Relaxed structures: Ag

In pure Ag, one Ag atom in 27 was replaced by Cu, Pt or Au. All runs used one cell of 27 atoms, in which the atoms and the lattice relaxed.

Cu substituting for Ag in Ag (Fm-3m), 1 in 27, relaxed in PBEsol:
{"group": "Fm-3m", "cell": {"a": 12.115}, "sites": [["Ag", "24e", 0, 0, 0.3334], ["Ag", "32f", 0.1667, 0.1667, 0.3333], ["Ag", "48h", 0, 0.1648, 0.1648], ["Cu", "4a", 0, 0, 0]]}
